Computed properties of Ni3MoAl2B4 (Cm)

Ni3MoAl2B4 was derived from Fe2AlB2 (Cmmm) by replacing Fe by Ni, then replacing 25% of the Ni by Mo in an ordered pattern.

Method
The geometry is from r2SCAN (VASP, 520 eV cutoff) under symmetry constraints. Values from the machine-learned potential SevenNet-l3i5 and SOGGA (VASP) follow a separate relaxation.

Computing times, on virtual CPUs of a shared Intel Xeon server
Method | k-points | One run
r2SCAN (VASP) | 8×8×6 | not given
r2SCAN (GPAW) | 8×8×6 | 3.7 min on 8 CPUs
SOGGA (VASP) | 8×8×6 | not given
SevenNet-l3i5 | n/a | 1.4 s on 1 CPU
One run is the wall time to compute the 10-atom cell from scratch, at fixed geometry with those k-points, plus any analysis of its bands, orbitals and charges, which differs between methods.

The properties listed below are for a state with no moment on Ni. SOGGA is a GGA for solids, which keeps the gradient expansion to second order. The density of states is a broadened average over interpolated bands, and can be 20% or more from the value at the Fermi level itself.

Structure
The crystal is monoclinic, Cm (No. 8), with a = 5.900 Å, b = 5.647 Å, c = 6.088 Å, β = 104.9°. Its sites are B 4b (0.147, 0.245, 0.591), 4b (0.358, 0.242, 0.433); Al 4b (0.248, 0.251, 0.985); Mo 2a (0.574, 0, 0.279); Ni 2a (0.074, 0, 0.287), 2a (0.431, 0, 0.725), 2a (0.915, 0, 0.691).

Properties
Formation energy (eV/atom): r2SCAN gives −0.231, SevenNet-l3i5 gives −0.295, SOGGA gives −0.290
Volume per atom (Å³): r2SCAN gives 9.80, SevenNet-l3i5 gives 9.99, SOGGA gives 9.69
Bulk modulus (GPa): SevenNet-l3i5 gives 191
Density of states within 0.4 eV of E_F (states/eV per atom): r2SCAN gives 0.29, SOGGA gives 0.33

It has no band gap in r2SCAN, and the states at the Fermi level are mainly Ni d and Mo d. RPA@r2SCAN in the program VASP has no result, as it didn't converge within the allowed steps.

Stability
At 0 K, SevenNet-l3i5 finds no imaginary vibration at the zone centre. Its r2SCAN energy of mixing from Ni2AlB2 and Mo2AlB2 in the Cmmm structure is +69 meV/atom.